Relaxed structures: YInN2

In YInN2, every In atom was replaced by Al or Ga. Each began in the structure of YInN2, and the atoms and the lattice relaxed within its symmetry.

YGaN2 (R-3m), held on the lattice of YInN2, relaxed in PBE (VASP):
{"group": "R-3m", "cell": {"a": 3.443, "c": 16.18}, "sites": [["Ga", "3a", 0, 0, 0], ["N", "6c", 0, 0, 0.2552], ["Y", "3b", 0, 0, 0.5]]}
